Relaxed structures: Ga3V3N8

A uniaxial stress strained Ga3V3N8 along [0001]. Positive strain is tensile. The atoms and the rest of the lattice relaxed, so that the only stress is the imposed one.

Ga3V3N8 (P-6), -1.5% uniaxial strain along [0001], relaxed in PBEsol (Quantum ESPRESSO):
{"group": "P-6", "cell": {"a": 8.174, "c": 3.089}, "sites": [["Ga", "3k", 0.1673, 0.4113, 0.5], ["N", "1d", "1/3", "2/3", 0.5], ["N", "1e", "2/3", "1/3", 0], ["N", "3j", 0.0065, 0.3149, 0], ["N", "3k", 0.3318, 0.2966, 0.5], ["V", "3j", 0.4062, 0.2366, 0]]}

Ga3V3N8 (P-6), +1.5% uniaxial strain along [0001], relaxed in PBEsol (Quantum ESPRESSO):
{"group": "P-6", "cell": {"a": 8.097, "c": 3.184}, "sites": [["Ga", "3k", 0.1662, 0.4092, 0.5], ["N", "1d", "1/3", "2/3", 0.5], ["N", "1e", "2/3", "1/3", 0], ["N", "3j", 0.0087, 0.3147, 0], ["N", "3k", 0.3332, 0.2943, 0.5], ["V", "3j", 0.404, 0.2365, 0]]}

Ga3V3N8 (P-6), +3% uniaxial strain along [0001], relaxed in PBEsol (Quantum ESPRESSO):
{"group": "P-6", "cell": {"a": 8.059, "c": 3.231}, "sites": [["Ga", "3k", 0.1658, 0.408, 0.5], ["N", "1d", "1/3", "2/3", 0.5], ["N", "1e", "2/3", "1/3", 0], ["N", "3j", 0.0098, 0.3146, 0], ["N", "3k", 0.3338, 0.2931, 0.5], ["V", "3j", 0.4029, 0.2364, 0]]}

Ga3V3N8 (P-6), +3% uniaxial strain along [0001], other dimensions held, relaxed in PBEsol (Quantum ESPRESSO):
{"group": "P-6", "cell": {"a": 8.136, "c": 3.231}, "sites": [["Ga", "3k", 0.1683, 0.4086, 0.5], ["N", "1d", "1/3", "2/3", 0.5], ["N", "1e", "2/3", "1/3", 0], ["N", "3j", 0.0107, 0.3159, 0], ["N", "3k", 0.3339, 0.2913, 0.5], ["V", "3j", 0.4033, 0.2341, 0]]}
